InSbSeTe2 (Cm)

InSbSeTe2 was modelled from BiSbSeTe2 (Cm; itself made from Sb2Te3 by substitution) by replacing Bi by In.

How was it computed?
Structure relaxed by PBE+D3(BJ) in the program GPAW. Relaxed separately: the machine-learned potential PET-MAD-S 1.6+D3(BJ).

Computing times, on virtual CPUs of a shared server
Method | k-points | One run
PBE+D3(BJ) (GPAW) | 6×4×6 | 3.8 min on 8 CPUs
r2SCAN+rVV10 (VASP) | 6×4×6 | not given
PET-MAD-S 1.6+D3(BJ) | n/a | under 1 s on 1 CPU
One run is the wall time to compute the 10-atom cell from scratch, at fixed geometry with those k-points, plus any analysis of its bands, orbitals and charges, which differs between methods.

Where are the atoms?
The crystal is monoclinic, Cm (No. 8), with a = 19.263 Å, b = 4.178 Å, c = 7.330 Å, β = 98.9°. Its sites are Se 2a (0.0000, 0, 0.019), 2a (0.3246, 0, 0.104); Sb 2a (0.4010, 0, 0.808), 2a (0.9033, 0, 0.286); Te 2a (0.8134, 0, 0.603), 2a (0.6783, 0, 0.909), 2a (0.1790, 0, 0.378), 2a (0.5031, 0, 0.514); In 2a (0.1080, 0, 0.689), 2a (0.5892, 0, 0.190). Sb has 3 Se at 2.80 to 3.08 and 3 Te at 2.95 to 3.14 Å.

What does the calculation predict?
Formation energy (eV/atom): PBE+D3(BJ) gives −0.231, PET-MAD-S 1.6+D3(BJ) gives −0.328
Volume per atom (Å³): PBE+D3(BJ) gives 29.14, PET-MAD-S 1.6+D3(BJ) gives 30.19
Bulk modulus (GPa): PET-MAD-S 1.6+D3(BJ) gives 28

It has no band gap in PBE+D3(BJ).

What is known of its stability?
At 0 K, PET-MAD-S 1.6+D3(BJ) finds no imaginary vibration in a supercell of 80 atoms.